Relaxed structures: Ga3AlO6

One point defect at a time was put into Ga3AlO6: O vacancy (site 1 of 2); O vacancy (site 2 of 2). The perfect cell has 40 atoms. Its lattice was held, and the atoms relaxed.

Ga3AlO6 (R3), relaxed in r2SCAN:
{"group": "R3", "cell": {"a": 4.929, "c": 13.325}, "sites": [["Al", "3a", 0, 0, 0.6496], ["Ga", "3a", 0, 0, 0.1447], ["Ga", "3a", 0, 0, 0.3547], ["Ga", "3a", 0, 0, 0.8585], ["O", "9b", 0.004, 0.7031, 0.7474], ["O", "9b", 0.0136, 0.3166, 0.2501]]}

Ga3AlO6 (R3), relaxed in r2SCAN+D4:
{"group": "R3", "cell": {"a": 4.917, "c": 13.285}, "sites": [["Al", "3a", 0, 0, 0.6496], ["Ga", "3a", 0, 0, 0.1447], ["Ga", "3a", 0, 0, 0.3548], ["Ga", "3a", 0, 0, 0.8586], ["O", "9b", 0.004, 0.7031, 0.7474], ["O", "9b", 0.0137, 0.3167, 0.2501]]}

A neutral O vacancy (site 1 of 2) in Ga3AlO6 (R3), 40-atom cell, relaxed in r2SCAN:
39
Lattice="4.9288 -2.8456 4.4418 4.9288 2.8456 -4.4418 0 5.6913 4.4418" pbc="T T T"
Ga 4.933 2.807 -2.543
O 5.643 1.518 -1.061
O 3.442 2.85 -1.09
O 5.661 4.107 -1.074
Ga 2.447 1.414 -0.288
Ga 7.392 1.425 -0.287
Ga 4.924 5.691 -0.228
Al 4.911 2.834 0.22
O 6.659 0.049 1.08
O 1.746 0.068 1.117
O 3.978 1.479 1.108
O 8.904 1.477 1.112
O 1.645 2.725 1.098
O 6.559 2.731 1.128
O 4.192 4.327 1.086
O 6.465 5.714 1.12
O 4.155 6.977 1.107
Ga 7.472 4.261 1.811
Ga 4.915 0.009 1.9
Ga 2.452 4.283 1.884
Ga 2.45 1.435 2.514
Ga 7.396 1.426 2.517
Ga 5.04 5.45 2.713
O 5.673 1.308 3.35
O 5.628 -1.28 3.361
O 3.442 0.032 3.383
O 3.172 2.99 3.366
O 8.05 3.024 3.368
O 0.971 4.287 3.366
O 3.194 5.531 3.36
O 8.078 5.505 3.359
Ga 5.029 3.064 3.975
Al 4.927 0.037 4.669
Al 2.455 4.262 4.671
Al 7.498 4.275 4.754
O 6.463 2.948 5.522
O 4.252 1.506 5.555
O 4.1 4.153 5.561
Ga 4.914 2.844 6.903

A neutral O vacancy (site 1 of 2) in Ga3AlO6 (R3), 40-atom cell, relaxed in r2SCAN+D4:
39
Lattice="4.9169 -2.8388 4.4284 4.9169 2.8388 -4.4284 0 5.6776 4.4284" pbc="T T T"
Ga 4.922 2.8 -2.537
O 5.629 1.513 -1.058
O 3.433 2.843 -1.086
O 5.648 4.097 -1.07
Ga 2.441 1.409 -0.288
Ga 7.374 1.422 -0.287
Ga 4.911 5.677 -0.229
Al 4.899 2.827 0.219
O 6.642 0.049 1.077
O 1.743 0.067 1.113
O 3.968 1.476 1.105
O 8.883 1.474 1.109
O 1.641 2.718 1.096
O 6.542 2.724 1.126
O 4.183 4.316 1.085
O 6.449 5.701 1.118
O 4.144 6.959 1.104
Ga 7.453 4.25 1.806
Ga 4.903 0.01 1.894
Ga 2.446 4.274 1.878
Ga 2.444 1.432 2.507
Ga 7.379 1.421 2.509
Ga 5.03 5.436 2.704
O 5.659 1.306 3.34
O 3.188 5.518 3.349
O 8.058 5.492 3.348
O 5.614 -1.277 3.351
O 3.433 0.032 3.373
O 3.166 2.982 3.358
O 8.031 3.015 3.358
O 0.969 4.277 3.356
Ga 5.02 3.06 3.958
Al 4.915 0.037 4.655
Al 2.45 4.25 4.657
Al 7.478 4.265 4.739
O 4.242 1.501 5.54
O 6.446 2.942 5.505
O 4.09 4.143 5.544
Ga 4.902 2.837 6.882

A neutral O vacancy (site 2 of 2) in Ga3AlO6 (R3), 40-atom cell, relaxed in r2SCAN:
39
Lattice="4.9288 -2.8456 4.4418 4.9288 2.8456 -4.4418 0 5.6913 4.4418" pbc="T T T"
Ga 4.93 2.835 -2.586
O 5.652 1.56 -1.067
O 5.666 4.13 -1.082
O 3.472 2.82 -1.02
Ga 2.42 1.398 -0.303
Ga 7.401 1.396 -0.261
Ga 4.924 5.724 -0.301
Al 4.983 2.906 0.172
O 1.775 0.051 1.132
O 6.678 0.077 1.121
O 8.916 1.469 1.14
O 1.702 2.67 1.121
O 6.559 2.719 1.125
O 4.216 4.314 1.119
O 6.459 5.733 1.108
O 4.116 6.972 1.112
Ga 4.758 0.307 1.577
Ga 2.456 4.249 1.889
Ga 7.424 4.253 1.897
Ga 7.374 1.384 2.535
Ga 4.942 5.673 2.505
Ga 2.454 1.383 2.554
O 5.649 -1.311 3.433
O 3.418 0.004 3.424
O 5.683 1.274 3.39
O 3.202 2.96 3.351
O 8.108 2.963 3.375
O 1.006 4.297 3.366
O 5.926 4.285 3.381
O 3.24 5.532 3.391
O 8.153 5.521 3.369
Ga 4.939 2.838 4.177
Al 4.928 -0.017 4.607
Al 2.478 4.245 4.674
Al 7.379 4.266 4.679
O 4.126 4.153 5.546
O 4.237 1.484 5.558
O 6.473 2.903 5.572
Ga 4.937 2.921 6.947

A neutral O vacancy (site 2 of 2) in Ga3AlO6 (R3), 40-atom cell, relaxed in PBE:
39
Lattice="4.9955 -2.8842 4.4975 4.9955 2.8842 -4.4975 0 5.7683 4.4975" pbc="T T T"
Ga 4.996 2.874 -2.637
O 5.722 1.585 -1.072
O 5.74 4.188 -1.093
O 3.523 2.858 -1.025
Ga 2.446 1.417 -0.315
Ga 7.5 1.411 -0.265
Ga 4.991 5.81 -0.311
Al 5.058 2.962 0.163
O 1.806 0.048 1.149
O 6.778 0.076 1.133
O 1.725 2.699 1.135
O 6.636 2.755 1.143
O 4.277 4.371 1.134
O 6.547 5.816 1.122
O 4.168 7.064 1.125
O 9.038 1.494 1.158
Ga 4.82 0.316 1.56
Ga 2.49 4.301 1.899
Ga 7.527 4.311 1.91
Ga 5.01 5.749 2.544
Ga 2.486 1.395 2.601
Ga 7.469 1.402 2.576
O 5.76 1.289 3.442
O 3.244 3 3.39
O 8.214 3.007 3.422
O 6.011 4.346 3.43
O 1.028 4.358 3.413
O 3.287 5.605 3.444
O 8.265 5.59 3.413
O 5.72 -1.326 3.482
O 3.461 0.001 3.481
Ga 5.006 2.876 4.225
Al 4.99 -0.016 4.661
Al 2.514 4.3 4.732
Al 7.479 4.322 4.736
O 4.299 1.497 5.629
O 6.565 2.948 5.647
O 4.178 4.197 5.609
Ga 5.004 2.963 7.037

A neutral O vacancy (site 2 of 2) in Ga3AlO6 (R3), 40-atom cell, relaxed in r2SCAN+D4:
39
Lattice="4.9169 -2.8388 4.4284 4.9169 2.8388 -4.4284 0 5.6776 4.4284" pbc="T T T"
Ga 4.918 2.828 -2.577
O 5.638 1.554 -1.064
O 5.653 4.118 -1.078
O 3.463 2.814 -1.018
Ga 2.416 1.394 -0.3
Ga 7.383 1.393 -0.262
Ga 4.912 5.709 -0.301
Al 4.968 2.894 0.175
O 1.771 0.05 1.129
O 6.66 0.076 1.119
O 8.895 1.467 1.136
O 1.696 2.666 1.118
O 6.544 2.711 1.121
O 4.206 4.303 1.116
O 6.444 5.719 1.105
O 4.105 6.955 1.109
Ga 4.746 0.308 1.573
Ga 2.45 4.24 1.884
Ga 7.407 4.242 1.89
Ga 2.449 1.381 2.545
Ga 7.356 1.38 2.527
Ga 4.931 5.659 2.497
O 3.194 2.953 3.341
O 5.637 -1.307 3.422
O 3.412 0.004 3.41
O 5.668 1.27 3.376
O 8.088 2.956 3.365
O 1.003 4.287 3.357
O 5.912 4.275 3.37
O 3.232 5.518 3.38
O 8.134 5.508 3.359
Ga 4.927 2.832 4.164
Al 4.917 -0.017 4.594
Al 2.472 4.235 4.661
Al 7.361 4.256 4.666
O 4.228 1.48 5.541
O 4.116 4.146 5.531
O 6.457 2.897 5.555
Ga 4.925 2.914 6.927
